Relaxed structures: Bi2WO6

In Bi2WO6, a fraction x of the W atoms was replaced by Mo. Every composition used one cell of 18 atoms with 2 of these sites, and the atoms and the lattice relaxed.

Bi2WO6 (C2/m), unstable to distortion according to a learned potential, relaxed in r2SCAN (VASP):
{"group": "C2/m", "cell": {"a": 16.23, "b": 3.818, "c": 8.254, "beta": 102.04}, "sites": [["Bi", "4i", 0.1668, 0, 0.0705], ["Bi", "4i", 0.1801, 0, 0.6041], ["O", "4i", 0.0062, 0, 0.6852], ["O", "4i", 0.0723, 0.5, 0.1686], ["O", "4i", 0.0781, 0.5, 0.5118], ["O", "4i", 0.1082, 0.5, 0.8407], ["O", "4i", 0.232, 0, 0.3647], ["O", "4i", 0.2477, 0.5, 0.1185], ["W", "4i", 0.0035, 0.5, 0.7036]]}

Bi4MoWO12 (Cm), unstable to distortion according to a learned potential, relaxed in PBEsol (VASP):
{"group": "Cm", "cell": {"a": 16.117, "b": 3.805, "c": 8.21, "beta": 101.98}, "sites": [["Bi", "2a", 0.1671, 0, 0.0687], ["Bi", "2a", 0.1789, 0, 0.6005], ["Bi", "2a", 0.322, 0.5, 0.3938], ["Bi", "2a", 0.3335, 0.5, 0.9234], ["Mo", "2a", 0.496, 0, 0.2955], ["O", "2a", 0.0066, 0, 0.6875], ["O", "2a", 0.0712, 0.5, 0.1686], ["O", "2a", 0.0778, 0.5, 0.5135], ["O", "2a", 0.1094, 0.5, 0.8432], ["O", "2a", 0.2319, 0, 0.3628], ["O", "2a", 0.2482, 0.5, 0.1171], ["O", "2a", 0.2523, 0, 0.8791], ["O", "2a", 0.2687, 0.5, 0.6353], ["O", "2a", 0.3913, 0, 0.1633], ["O", "2a", 0.4204, 0, 0.4912], ["O", "2a", 0.4274, 0, 0.8349], ["O", "2a", 0.4935, 0.5, 0.3175], ["W", "2a", 0.0037, 0.5, 0.7042]]}

Bi2MoO6 (C2/m), unstable to distortion according to a learned potential, relaxed in r2SCAN (VASP):
{"group": "C2/m", "cell": {"a": 16.093, "b": 3.817, "c": 8.253, "beta": 102.34}, "sites": [["Bi", "4i", 0.1681, 0, 0.0733], ["Bi", "4i", 0.1767, 0, 0.5992], ["Mo", "4i", 0.0027, 0.5, 0.7063], ["O", "4i", 0.0054, 0, 0.6841], ["O", "4i", 0.0691, 0.5, 0.1615], ["O", "4i", 0.0797, 0.5, 0.507], ["O", "4i", 0.1092, 0.5, 0.8337], ["O", "4i", 0.2304, 0, 0.3633], ["O", "4i", 0.2475, 0.5, 0.118]]}

Bi2MoO6 (C2/m), unstable to distortion according to a learned potential, relaxed in PBEsol (VASP):
{"group": "C2/m", "cell": {"a": 16.046, "b": 3.802, "c": 8.203, "beta": 102.1}, "sites": [["Bi", "4i", 0.1672, 0, 0.0738], ["Bi", "4i", 0.1769, 0, 0.6014], ["Mo", "4i", 0.0034, 0.5, 0.7055], ["O", "4i", 0.0062, 0, 0.6845], ["O", "4i", 0.0705, 0.5, 0.1635], ["O", "4i", 0.0792, 0.5, 0.509], ["O", "4i", 0.1095, 0.5, 0.8363], ["O", "4i", 0.2309, 0, 0.3631], ["O", "4i", 0.2478, 0.5, 0.1187]]}
